Relaxed structures: FeSn4

Films of FeSn4 with (101) faces were cut to different thicknesses. Each has the bulk's composition, and bare surfaces. The in-plane lattice was held at the bulk's, and all atoms relaxed.

The (101) surface of FeSn4 (P4/mcc), 4.2 Å film, spin-polarized, relaxed in PBEsol:
10
Lattice="6.1124 0 0 0 8.483 0 0 0 15.6609" pbc="T T F"
Sn 1.281 5.63 5.913
Sn 4.082 6.041 6.772
Sn 1.61 0.877 7.129
Fe 0.019 7.448 7.268
Sn 4.481 0.85 7.518
Sn 1.632 3.559 8.143
Fe 6.094 5.444 8.393
Sn 4.502 3.531 8.532
Sn 2.03 6.85 8.889
Sn 4.831 7.261 9.748

The (101) surface of FeSn4 (P4/mcc), 6.4 Å film, spin-polarized, relaxed in PBEsol:
15
Lattice="6.1124 0 0 0 8.483 0 0 0 17.7799" pbc="T T F"
Sn 1.231 5.598 6.351
Sn 4.187 0.486 6.879
Sn 1.266 1.032 7.037
Sn 4.096 5.886 7.151
Fe 6.038 7.452 7.496
Sn 4.942 3.135 7.973
Sn 1.922 3.56 8.616
Fe 6.093 5.427 8.89
Sn 1.922 7.294 9.163
Sn 4.942 7.719 9.807
Fe 6.038 3.402 10.284
Sn 4.096 4.968 10.629
Sn 1.266 1.34 10.743
Sn 4.187 1.885 10.901
Sn 1.231 5.256 11.429
